Relaxed structures: Ag2HgSiSe3Te

In Ag2HgSiSe3Te, one Se atom in 12 (site 2 of 2) was replaced by S, Br or Sb. All runs used one cell of 32 atoms, in which the atoms and the lattice relaxed.

Ag2HgSiSe3Te (Cm), relaxed in r2SCAN:
{"group": "Cm", "cell": {"a": 8.532, "b": 8.377, "c": 7.359, "beta": 124.36}, "sites": [["Ag", "4b", 0.4872, 0.272, 0.0007], ["Hg", "2a", 0.0193, 0.5, 0.5046], ["Se", "2a", 0.1328, 0, 0.3003], ["Se", "4b", 0.1199, 0.2206, 0.7487], ["Si", "2a", 0.0281, 0, 0.5257], ["Te", "2a", 0.1692, 0.5, 0.2536]]}

Ag2HgSiSe3Te (Cm), relaxed in r2SCAN+D4:
{"group": "Cm", "cell": {"a": 8.504, "b": 8.303, "c": 7.31, "beta": 124.29}, "sites": [["Ag", "4b", 0.4811, 0.2758, 0.0006], ["Hg", "2a", 0.029, 0.5, 0.5072], ["Se", "2a", 0.1399, 0, 0.3046], ["Se", "4b", 0.1166, 0.2212, 0.7492], ["Si", "2a", 0.0289, 0, 0.524], ["Te", "2a", 0.1705, 0.5, 0.2475]]}

Ag2HgSiSe3Te (Cm), relaxed in B3LYP:
{"group": "Cm", "cell": {"a": 8.648, "b": 8.612, "c": 7.544, "beta": 124.15}, "sites": [["Ag", "4b", 0.4983, 0.2636, 0.0026], ["Hg", "2a", 0.0025, 0.5, 0.4989], ["Se", "2a", 0.1214, 0, 0.2955], ["Se", "4b", 0.1234, 0.2182, 0.7438], ["Si", "2a", 0.0271, 0, 0.5287], ["Te", "2a", 0.1693, 0.5, 0.267]]}

S substituting for Se (site 2 of 2) in Ag2HgSiSe3Te (Cm), 1 in 12, relaxed in r2SCAN:
32
Lattice="8.5072 -0.0018 0.036 -4.17 8.367 6.0172 -4.1665 -8.3772 6.0342" pbc="T T T"
Se 6.41 1.792 1.441
Se 6.448 -1.904 1.552
Si 6.293 -0.024 2.841
Hg 6.292 4.06 2.982
Hg 2.049 -0.203 3.056
Se 4.472 0.053 4.227
Se 0.214 4.211 4.181
Se 0.211 -4.177 4.263
Te 3.966 -4.158 4.55
Te -0.299 0.086 4.477
Te 3.965 4.206 4.483
Ag 0.212 -2.178 5.992
Ag -4.085 -1.837 6.02
Ag -4.036 1.982 6.024
Ag 0.215 6.135 5.994
Ag -4.076 6.501 5.976
Ag -3.933 -6.364 6.124
Ag 0.003 -6.036 6.15
Ag 0.171 2.38 6.057
Se -1.979 -2.387 7.506
Se 2.267 1.812 7.54
Se -1.989 5.953 7.502
Se 2.261 -1.878 7.594
Se -1.978 2.267 7.596
S -2.007 -6.033 7.681
Si -2.119 -4.261 8.845
Si 2.125 -0.024 8.922
Si -2.13 4.129 8.909
Hg -2.119 -0.153 9.075
Hg 2.122 4.092 9.059
Se 0.31 0.08 10.311
Te -4.463 0.049 10.549

S substituting for Se (site 2 of 2) in Ag2HgSiSe3Te (Cm), 1 in 12, relaxed in PBEsol:
32
Lattice="8.4667 -0.0009 0.0345 -4.1499 8.3009 5.9115 -4.1481 -8.3095 5.9248" pbc="T T T"
Se 6.377 1.811 1.405
Se 6.406 -1.889 1.48
Si 6.264 -0.016 2.808
Hg 2.061 -0.078 2.941
Se 0.191 -4.166 4.228
Se 4.436 0.035 4.196
Se 0.203 4.153 4.152
Te -0.269 0.053 4.413
Te 3.973 4.156 4.42
Te 3.971 -4.141 4.48
Ag 0.183 -2.188 5.898
Ag -4.067 -1.868 5.914
Ag -4.039 1.95 5.924
Ag 0.164 2.295 5.949
Ag 0.181 6.071 5.899
Ag -4.061 6.411 5.877
Ag -3.946 -6.319 6.027
Ag 0.013 -6.037 6.043
Se -1.978 -2.337 7.361
Se 2.243 -1.868 7.414
Se 2.251 1.827 7.387
Se -1.977 2.255 7.419
Se -1.988 5.956 7.36
S -2 -5.995 7.496
Si -2.107 -4.22 8.702
Hg 2.14 -4.23 8.829
Si 2.116 -0.016 8.773
Si -2.123 4.117 8.763
Hg -2.081 -0.088 8.89
Hg 2.134 4.108 8.868
Se 0.299 0.07 10.173
Te -4.417 0.029 10.375

S substituting for Se (site 2 of 2) in Ag2HgSiSe3Te (Cm), 1 in 12, relaxed in B3LYP:
32
Lattice="8.621 -0.0079 0.0229 -4.2416 8.6793 6.1574 -4.2263 -8.7044 6.2029" pbc="T T T"
Se 6.485 -1.944 1.614
Se 6.452 1.853 1.554
Si 6.401 -0.034 2.881
Hg -2.129 4.264 3.113
Hg 2.198 -0.429 3.207
Se 0.296 4.371 4.323
Se 0.296 -4.356 4.397
Se 4.601 0.02 4.359
Te -0.233 0.039 4.507
Te 4.044 4.351 4.503
Te 4.064 -4.347 4.577
Ag -4.214 2.113 6.147
Ag 0.092 2.345 6.139
Ag 0.143 6.448 6.1
Ag 4.359 6.671 6.084
Ag 0.11 -2.235 6.152
Ag 4.39 -2.023 6.177
Ag -4.109 -6.544 6.299
Ag -0.047 -6.359 6.308
Se -2.081 6.103 7.677
Se -2.071 -2.438 7.753
Se 2.233 -1.907 7.812
Se 2.229 1.86 7.76
Se -2.07 2.378 7.773
S -2.092 -6.138 7.864
Si -2.144 -4.381 9.024
Si 2.159 -0.02 9.119
Si -2.151 4.257 9.087
Hg -2.059 -0.117 9.333
Hg -6.365 4.228 9.295
Se 0.369 0.064 10.592
Te -4.493 0.052 10.752

S substituting for Se (site 2 of 2) in Ag2HgSiSe3Te (Cm), 1 in 12, relaxed in HSE06:
32
Lattice="8.4798 0.0012 0.0205 -4.165 8.3468 6.1144 -4.1675 -8.3609 6.1329" pbc="T T T"
Se 6.364 1.823 1.509
Se 6.384 -1.868 1.561
Si 6.288 -0.005 2.882
Hg 2.12 -0.113 3.083
Se 0.239 -4.193 4.338
Se 4.494 0.028 4.305
Se 0.249 4.173 4.271
Te 3.995 -4.177 4.545
Te -0.255 0.033 4.491
Te 3.992 4.168 4.488
Ag 0.117 -2.201 6.105
Ag -4.132 -1.922 6.111
Ag -4.116 1.974 6.129
Ag 0.109 2.271 6.125
Ag 0.124 6.124 6.088
Ag -4.126 6.411 6.065
Ag -4.008 -6.352 6.224
Ag -0.036 -6.106 6.229
Se -2.027 -2.358 7.673
Se 2.206 -1.85 7.705
Se 2.208 1.832 7.689
Se -2.022 2.294 7.706
Se -2.03 5.974 7.66
S -2.041 -5.998 7.794
Si -2.115 -4.241 8.991
Si -2.121 4.142 9.048
Si 2.119 -0.008 9.055
Hg 2.184 -4.23 9.156
Hg -2.048 -0.066 9.201
Hg 2.184 4.152 9.176
Se 0.33 0.05 10.479
Te -4.419 0.023 10.656

Sb substituting for Se (site 2 of 2) in Ag2HgSiSe3Te (Cm), 1 in 12, relaxed in r2SCAN:
32
Lattice="8.4355 0.0167 0.0259 -4.124 8.5794 6.0564 -4.1564 -8.5762 6.0288" pbc="T T T"
Se 6.375 -1.844 1.542
Se 6.366 1.951 1.822
Hg 1.964 0.418 2.879
Si 6.235 -0.037 2.974
Hg 6.293 -4.101 3.081
Se 0.252 -4.436 4.269
Se 4.369 -0.125 4.281
Se 0.24 4.273 4.33
Te 3.927 -4.355 4.512
Te -0.237 -0.158 4.551
Te 3.945 4.208 4.553
Ag 4.001 -6.725 5.999
Ag 0.424 -6.488 6.016
Ag 0.107 -2.508 6.038
Ag -3.987 -2.109 6.016
Ag -4.103 1.795 5.998
Ag 0.236 2.153 5.955
Ag -4.006 6.471 6.015
Ag 0.11 6.187 6.144
Sb -2.035 -6.093 7.169
Se 2.22 -1.743 7.524
Se -1.975 2.501 7.465
Se -1.968 -2.255 7.657
Se 2.24 1.98 7.657
Se -2.009 6.248 7.688
Si -2.128 -4.169 8.894
Si 2.115 0.096 8.924
Si -2.099 4.333 8.871
Hg -2.077 0.275 8.956
Hg -6.301 -3.775 9.25
Se 0.288 -0.076 10.303
Te -4.359 -0.117 10.514

Sb substituting for Se (site 2 of 2) in Ag2HgSiSe3Te (Cm), 1 in 12, relaxed in PBEsol:
32
Lattice="8.4018 0.0156 0.0264 -4.1078 8.4677 5.949 -4.1383 -8.4771 5.9409" pbc="T T T"
Se 6.356 -1.853 1.519
Se 6.336 1.965 1.769
Hg 1.998 0.333 2.792
Si 6.213 -0.031 2.945
Hg 6.282 -4.134 3.01
Se 0.242 -4.345 4.25
Se 4.336 -0.104 4.251
Se 0.24 4.235 4.305
Te 3.932 -4.286 4.467
Te -0.207 -0.121 4.487
Te 3.928 4.172 4.5
Ag 3.966 -6.631 5.882
Ag 0.432 -6.381 5.9
Ag -4.007 -2.065 5.939
Ag -4.083 1.824 5.903
Ag 0.211 2.159 5.884
Ag -4.009 6.402 5.938
Ag 0.124 -2.411 5.956
Ag 0.137 6.146 6.054
Sb -2.033 -6.06 7.012
Se -1.975 2.434 7.33
Se 2.211 -1.789 7.406
Se -1.969 -2.237 7.486
Se 2.228 1.946 7.494
Se -1.992 6.189 7.517
Si -2.088 4.277 8.738
Si -2.121 -4.155 8.754
Si 2.099 0.064 8.799
Hg -2.071 0.2 8.78
Hg -6.255 -3.872 9.074
Se 0.255 -0.102 10.166
Te -4.332 -0.118 10.37

Sb substituting for Se (site 2 of 2) in Ag2HgSiSe3Te (Cm), 1 in 12, relaxed in r2SCAN+D4:
32
Lattice="8.3925 0.0193 0.0324 -4.0955 8.532 6.0099 -4.1331 -8.5278 5.9774" pbc="T T T"
Se 6.369 -1.807 1.512
Se 2.123 -2.286 1.633
Se 6.341 1.972 1.839
Hg 1.904 0.443 2.86
Si 6.197 -0.022 2.965
Hg 6.233 -4.026 3.052
Se 0.231 -4.433 4.221
Se 4.319 -0.137 4.237
Se 0.215 4.237 4.284
Te 3.898 -4.336 4.498
Te -0.249 -0.182 4.545
Te 3.909 4.159 4.543
Ag 0.292 2.131 5.895
Ag -3.931 6.421 5.948
Ag 3.975 -6.716 5.959
Ag 0.447 -6.468 5.973
Ag 0.132 -2.549 6.009
Ag -3.925 -2.101 5.967
Ag -4.054 1.738 5.968
Ag 0.142 6.11 6.111
Sb -2.02 -6.044 7.088
Se -1.932 2.515 7.379
Se 2.23 -1.717 7.453
Se -1.932 -2.219 7.612
Se 2.255 1.997 7.616
Si -2.12 -4.138 8.825
Si -2.084 4.326 8.805
Si 2.106 0.109 8.863
Hg -2.097 0.323 8.872
Hg 2.086 -3.716 9.196
Se 0.269 -0.085 10.212
Te -4.336 -0.134 10.448

Sb substituting for Se (site 2 of 2) in Ag2HgSiSe3Te (Cm), 1 in 12, relaxed in HSE06:
32
Lattice="8.4262 0.0123 0.0122 -4.1341 8.5233 6.1735 -4.1576 -8.5123 6.1404" pbc="T T T"
Se 6.324 -1.876 1.625
Se 6.344 1.912 1.803
Hg 2.053 0.261 2.902
Si 6.236 -0.047 3.016
Hg 6.324 -4.225 3.092
Se 0.266 -4.341 4.348
Se 4.399 -0.073 4.367
Se 0.269 4.269 4.416
Te 3.954 -4.297 4.542
Te -0.209 -0.1 4.568
Te 3.963 4.261 4.592
Ag 4.002 -6.61 6.089
Ag 0.389 -6.371 6.098
Ag 0.06 -2.379 6.134
Ag -4.074 -2.058 6.126
Ag 4.309 1.921 6.095
Ag 0.125 2.171 6.096
Ag 0.082 6.229 6.227
Ag -4.104 6.49 6.192
Sb -2.036 -6.106 7.381
Se 2.18 -1.763 7.705
Se -2.022 2.431 7.686
Se -2.022 -2.281 7.774
Se 2.201 1.929 7.763
Se -2.034 6.159 7.802
Si -2.122 -4.165 9.07
Hg -2.044 0.141 9.128
Si 2.103 0.077 9.093
Si -2.102 4.28 9.055
Hg -6.241 -3.843 9.397
Se 0.293 -0.042 10.492
Te -4.361 -0.058 10.677
